Sb2TiFeO6 (Pmm2)

Sb2TiFeO6 was modelled from Bi2RuFeO6 (Pmm2; itself made from BiFeO3 by substitution) by replacing Bi by Sb, then replacing Ru by Ti.

Structure relaxed by PBEsol in the program VASP. Also run on that structure: LDA+U (GPAW; U = 4.0 eV on Fe 3d) and LAK (VASP). Relaxed separately: the machine-learned potential SevenNet-l3i5.

Computing times, on virtual CPUs of a shared server
Method | k-points | One run
PBEsol (VASP) | 8×4×6 | not given
LDA+U (GPAW) | 8×4×6 | 7.8 min on 8 CPUs
LAK (VASP) | 8×4×6 | not given
SevenNet-l3i5 | n/a | under 1 s on 1 CPU
One run is the wall time to compute the 10-atom cell from scratch, at fixed geometry with those k-points, plus any analysis of its bands, orbitals and charges, which differs between methods.

A machine-learned potential finds that this structure, once disturbed, distorts and gains at least 71 meV per atom. The density of states is a broadened average over interpolated bands, and can be 20% or more from the value at the Fermi level itself. PBEsol often misses the gap of magnetic compounds like this one. Bulk Sb2TiFeO6 was computed with parallel spins. At its relaxed geometry under PBEsol, one antiparallel start ends about 45 meV per magnetic atom lower, so the moment, gap and stability given are not the ground state's.

The crystal is orthorhombic (Pmm2). Its primitive cell in extended XYZ format, in Å:
10
Lattice="3.612 0 0 0 7.4605 0 0 0 4.8266" pbc="T T T"
O 0 0 0.885
O 0 1.848 3.287
O 1.806 0 3.33
O 0 3.73 0.493
O 0 5.612 3.287
O 1.806 3.73 3.28
Fe 0 3.73 2.325
Ti 0 0 2.603
Sb 1.806 2.046 4.531
Sb 1.806 5.414 4.531

Property | Method and value
Formation energy (eV/atom) | PBEsol gives −1.740
Spin moment per atom (μB) | PBEsol gives 0.40, LDA+U gives 0.40, LAK gives 0.40
Volume per atom (Å³) | PBEsol gives 13.01, SevenNet-l3i5 gives 14.56
Density of states at E_F (states/eV per atom) | PBEsol gives 0.23, LDA+U gives 0.02, LAK gives 0.15

It has no band gap in PBEsol, and the states at the Fermi level are mainly Fe d.

At 0 K, SevenNet-l3i5 finds it unstable, with imaginary vibration at the zone centre (down to 143i cm⁻¹).